Relaxed structures: AlB2N3

In AlB2N3, every B atom was replaced by P, Ga or In. Each began in the structure of AlB2N3, and the atoms and the lattice relaxed within its symmetry.

AlB2N3 (C2/m), unstable to distortion according to a learned potential, relaxed in rev-vdW-DF2 (VASP):
{"group": "C2/m", "cell": {"a": 13.524, "b": 2.663, "c": 8.354, "beta": 124.29}, "sites": [["Al", "4i", 0.0645, 0, 0.8781], ["B", "4i", 0.1064, 0.5, 0.4707], ["B", "4i", 0.2402, 0.5, 0.2292], ["N", "4i", 0.0591, 0, 0.3735], ["N", "4i", 0.1359, 0.5, 0.0363], ["N", "4i", 0.2061, 0.5, 0.6735]]}

AlIn2N3 (C2/m), unstable to distortion according to a learned potential, relaxed in rev-vdW-DF2 (VASP):
{"group": "C2/m", "cell": {"a": 14.688, "b": 3.322, "c": 9.247, "beta": 115.2}, "sites": [["Al", "4i", 0.0692, 0, 0.8638], ["In", "4i", 0.1119, 0.5, 0.4485], ["In", "4i", 0.2241, 0.5, 0.1912], ["N", "4i", 0.0297, 0, 0.333], ["N", "4i", 0.1198, 0.5, 0.9521], ["N", "4i", 0.2425, 0.5, 0.6605]]}
